Relaxed structures: Fe2PtMn9

A uniaxial stress strained Fe2PtMn9 along [100]. Positive strain is tensile. The atoms and the rest of the lattice relaxed, so that the only stress is the imposed one.

Fe2PtMn9 (P4/mmm), -3% uniaxial strain along [100], relaxed in LDA (GPAW):
{"group": "Pmmm", "cell": {"a": 3.375, "b": 3.517, "c": 10.436}, "sites": [["Fe", "2q", 0, 0, 0.3365], ["Mn", "1d", 0.5, 0, 0.5], ["Mn", "1f", 0.5, 0.5, 0], ["Mn", "1g", 0, 0.5, 0.5], ["Mn", "2r", 0, 0.5, 0.1763], ["Mn", "2s", 0.5, 0, 0.1788], ["Mn", "2t", 0.5, 0.5, 0.3373], ["Pt", "1a", 0, 0, 0]]}

Fe2PtMn9 (P4/mmm), -1.5% uniaxial strain along [100], relaxed in LDA (GPAW):
{"group": "Pmmm", "cell": {"a": 3.427, "b": 3.496, "c": 10.375}, "sites": [["Fe", "2q", 0, 0, 0.3363], ["Mn", "1d", 0.5, 0, 0.5], ["Mn", "1f", 0.5, 0.5, 0], ["Mn", "1g", 0, 0.5, 0.5], ["Mn", "2r", 0, 0.5, 0.1771], ["Mn", "2s", 0.5, 0, 0.1783], ["Mn", "2t", 0.5, 0.5, 0.3375], ["Pt", "1a", 0, 0, 0]]}

Fe2PtMn9 (P4/mmm), +1.5% uniaxial strain along [100], relaxed in LDA (GPAW):
{"group": "Pmmm", "cell": {"a": 3.464, "b": 3.531, "c": 10.26}, "sites": [["Fe", "2q", 0, 0, 0.3361], ["Mn", "1d", 0.5, 0, 0.5], ["Mn", "1f", 0.5, 0.5, 0], ["Mn", "1g", 0, 0.5, 0.5], ["Mn", "2r", 0, 0.5, 0.1776], ["Mn", "2s", 0.5, 0, 0.1787], ["Mn", "2t", 0.5, 0.5, 0.3378], ["Pt", "1a", 0, 0, 0]]}

Fe2PtMn9 (P4/mmm), +3% uniaxial strain along [100], relaxed in LDA (GPAW):
{"group": "Pmmm", "cell": {"a": 3.448, "b": 3.584, "c": 10.201}, "sites": [["Fe", "2q", 0, 0, 0.3361], ["Mn", "1d", 0.5, 0, 0.5], ["Mn", "1f", 0.5, 0.5, 0], ["Mn", "1g", 0, 0.5, 0.5], ["Mn", "2r", 0, 0.5, 0.1772], ["Mn", "2s", 0.5, 0, 0.1796], ["Mn", "2t", 0.5, 0.5, 0.3379], ["Pt", "1a", 0, 0, 0]]}

Fe2PtMn9 (P4/mmm), +3% uniaxial strain along [100], other dimensions held, relaxed in LDA (GPAW):
{"group": "Pmmm", "cell": {"a": 3.479, "b": 3.584, "c": 10.316}, "sites": [["Fe", "2q", 0, 0, 0.3359], ["Mn", "1d", 0.5, 0, 0.5], ["Mn", "1f", 0.5, 0.5, 0], ["Mn", "1g", 0, 0.5, 0.5], ["Mn", "2r", 0, 0.5, 0.1773], ["Mn", "2s", 0.5, 0, 0.1792], ["Mn", "2t", 0.5, 0.5, 0.3377], ["Pt", "1a", 0, 0, 0]]}
